Mg3La3IrPd2 (P-62m)

The starting structure is a calculated one from the Open Quantum Materials Database.

How was it computed?
We optimised the atoms and lattice with plane-wave PBEsol in VASP, keeping the symmetry. For comparison we relaxed it with the machine-learned potential PET-OMat-S.

Computing times, on virtual CPUs of a shared Intel Xeon server
Method | k-points | One run
PBEsol (VASP) | 5×5×8 | 3.6 min on 1 CPU
r2SCAN (VASP) | 5×5×8 | 5.8 min on 1 CPU
v2-sregTM (VASP) | 5×5×8 | 5.5 min on 1 CPU
PET-OMat-S | n/a | under 1 s on 1 CPU
One run is the wall time to compute the 9-atom cell from scratch, at fixed geometry with those k-points, plus any analysis of its bands, orbitals and charges, which differs between methods.

The density of states is a broadened average over interpolated bands, and can be 20% or more from the value at the Fermi level itself.

Where are the atoms?
The crystal is hexagonal, P-62m (No. 189), with a = 7.483 Å, c = 4.230 Å. Its sites are Mg 3g (0, 0.2353, 1/2); Pd 2d (1/3, 2/3, 1/2); La 3f (0, 0.5944, 0); Ir 1a (0, 0, 0).

What does the calculation predict?
Method | Formation energy (eV/atom) | Volume per atom (Å³) | Bulk modulus (GPa) | Density of states at E_F (states/eV per atom)
PBEsol | −0.592 | 22.79 | n/a | 0.68
PET-OMat-S | −0.643 | 23.78 | 63 | n/a

It has no band gap in PBEsol. PBEsol in the program GPAW has no result, as it didn't converge within the allowed steps.

What is known of its stability?
At 0 K, PET-OMat-S finds no imaginary vibration in a supercell of 18 atoms.